Computed properties of YRhCd4 (F-43m)

This crystal was modelled from YIrZn4 (F-43m) by replacing Ir by Rh, then replacing Zn by Cd.

How was it computed?
The geometry is from PBEsol (VASP, 450 eV cutoff) under symmetry constraints. Values from the machine-learned potential PET-OMat-S, r2SCAN (GPAW) and the hybrid CAM-B3LYP (VASP) follow a separate relaxation.

Computing times, on virtual CPUs of a shared Intel Xeon server
Method | k-points | One run
PBEsol (VASP) | 6×6×6 | not given
r2SCAN (GPAW) | 6×6×6 | 98 s on 2 CPUs
HSE06 (Quantum ESPRESSO) | 4×4×4 | not given
CAM-B3LYP (VASP) | 3×3×3 | not given
PET-OMat-S | n/a | under 1 s on 1 CPU
PBEsol+DMFT (w2dynamics) | 8×8×8 | not given
One run is the wall time to compute the 6-atom cell from scratch, at fixed geometry with those k-points, plus any analysis of its bands, orbitals and charges, which differs between methods. Semilocal runs correct the energies, forces and stresses of CAM-B3LYP (VASP) for a coarse k-mesh, and a single run's time leaves them out. DMFT's k-points and times are for primitive cells, which can have fewer atoms, and one run covers its bands and all the iterations of its loop.

CAM-B3LYP is a long-range-corrected hybrid that was made for molecules, and leaves out a solid's screening.

What does the calculation predict?
Property | PBEsol | PET-OMat-S | r2SCAN | CAM-B3LYP
Band gap (eV) | 0.06 | n/a | 0.07 | n/a
Formation energy (eV/atom) | −0.183 | −0.167 | −0.236 | n/a
Volume per atom (Å³) | 19.77 | 20.93 | 20.21 | 20.28
Bulk modulus (GPa) | 98 | 82 | 93 | n/a
Shear modulus (GPa) | 47 | 38 | 46 | n/a
Debye temperature from elasticity (K) | 282 | 254 | 278 | n/a

Dynamical mean-field theory (PBEsol+DMFT in w2dynamics; U = 4.5 eV and J = 0.67 eV on Rh d) describes the paramagnet at 600 K. Such results depend on U and J. The paramagnet is a Fermi liquid. It has a mass enhancement of 1.1 and no large unscreened d moment.

What is known of its stability?
At 0 K, PBEsol finds no imaginary vibration at the zone centre.

Where are the atoms?
Cubic, F-43m (No. 216), with a = 7.799 Å
Cd 16e (0.124, 0.124, 0.624)
Y 4a (0, 0, 0)
Rh 4c (1/4, 1/4, 1/4)